Relaxed structures: GeBi2Se2Te2

In a sheet of GeBi2Se2Te2, every Bi atom was replaced by Sc or Sb. Each began in the structure of GeBi2Se2Te2, and the atoms and the in-plane lattice relaxed within its symmetry.

A sheet of GeBi2Se2Te2, relaxed in PBEsol (GPAW):
7
Lattice="4.1512 0 0 -2.0756 3.5951 0 0 0 23.8371" pbc="T T F"
Se 0 0 6.538
Bi 2.076 1.198 8.069
Se 0 2.397 9.983
Bi 0 0 11.873
Te 2.076 1.198 13.725
Ge 0 2.397 15.823
Te 0 0 17.248

A sheet of GeSc2Se2Te2, relaxed in PBEsol (GPAW):
7
Lattice="3.8886 0 0 -1.9443 3.3676 0 0 0 23.1954" pbc="T T F"
Se 0 0 6.683
Sc 1.944 1.123 8.002
Se 0 2.245 9.733
Sc 0 0 11.323
Te 1.944 1.123 13.074
Ge 0 2.245 15.327
Te 0 0 16.858

A sheet of GeSb2Se2Te2, relaxed in PBEsol (GPAW):
7
Lattice="4.0708 0 0 -2.0354 3.5255 0 0 0 23.235" pbc="T T F"
Se 0 0 6.371
Sb 2.035 1.175 7.858
Se 0 2.35 9.697
Sb 0 0 11.512
Te 2.035 1.175 13.324
Ge 0 2.35 15.455
Te 0 0 16.921
